Computed properties of Ti2Pt3Se10 (C2/m)

The starting structure is that of PtSe2 (P-3m1), with 2/5 of the Pt replaced by Ti in one ordered arrangement.

Method
Structure relaxed by r2SCAN+D3(BJ) in our DFT code. Also run on that structure: the hybrid HSE06+D3(BJ) (our DFT code) and the hybrid HSE12 (our DFT code). Relaxed separately: rVV10 (our DFT code).

Computing times, on virtual CPUs of a shared AMD EPYC server
Method | k-points | One run
r2SCAN+D3(BJ) (our DFT code) | 8×4×8 | 2.9 min on 2 CPUs
r2SCAN+D3(BJ) (VASP) | 8×4×8 | not given
rVV10 (our DFT code) | 8×4×8 | 1.7 min on 2 CPUs
HSE12 (our DFT code) | 4×2×4 | 1.9 min on 4 CPUs
HSE06+D3(BJ) (our DFT code) | 4×2×4 | 73 s on 4 CPUs
One run is the wall time to compute the 15-atom cell from scratch, at fixed geometry with those k-points, plus any analysis of its bands, orbitals and charges, which differs between methods. Semilocal runs correct the energies, forces and stresses of HSE12 (our DFT code) and HSE06+D3(BJ) (our DFT code) for a coarse k-mesh, and a single run's time leaves them out.

Spin-orbit coupling is left out of the properties listed below, though the crystal holds Pt. HSE12 is a refit of the screened hybrid HSE06, with more exact exchange. The HSE06+D3(BJ) k-mesh is coarse, which can put its gap about 0.05 eV off. The density of states is a broadened average over interpolated bands, and can be 20% or more from the value at the Fermi level itself.

Structure
Monoclinic, C2/m (No. 12), with a = 21.788 Å, b = 3.658 Å, c = 8.530 Å, β = 105.6°
Ti 4i (0.1985, 0, 0.089)
Se 4i (0.4186, 0, 0.434), 4i (0.7828, 0, 0.189), 4i (0.1843, 0, 0.377), 4i (0.6139, 0, 0.002), 4i (0.0217, 0, 0.225)
Pt 4i (0.6028, 0, 0.293), 2c (0, 0, 1/2)

Stability
At 0 K, rVV10 finds it unstable, with imaginary vibration at the zone centre (down to 75i cm⁻¹).

Properties
Property | Method and value
Band gap (eV) | r2SCAN+D3(BJ) gives 0.16, HSE06+D3(BJ) gives 0.52, rVV10 gives 0.00, HSE12 gives 0.75
Formation energy (eV/atom) | r2SCAN+D3(BJ) gives −0.763, rVV10 gives −0.619
Volume per atom (Å³) | r2SCAN+D3(BJ) gives 21.82, rVV10 gives 22.44
Density of states within 0.4 eV of E_F (states/eV per atom) | rVV10 gives 0.37
Highest phonon at Γ (cm⁻¹) | rVV10 gives 282

The r2SCAN+D3(BJ) gap is so narrow that the bands may be crossed or inverted.